Relaxed structures: Si3GeSn2

In Si3GeSn2, a fraction x of the Ge atoms was replaced by C. Every composition used one cell of 12 atoms with 2 of these sites, and the atoms and the lattice relaxed.

Si3CSn2 (Imm2), relaxed in PBEsol (GPAW):
{"group": "Imm2", "cell": {"a": 3.764, "b": 3.916, "c": 16.604}, "sites": [["C", "2b", 0, 0.5, 0.7369], ["Si", "2a", 0, 0, 0.1837], ["Si", "2b", 0, 0.5, 0.1062], ["Si", "2b", 0, 0.5, 0.4103], ["Sn", "2a", 0, 0, 0.5048], ["Sn", "2a", 0, 0, 0.8082]]}
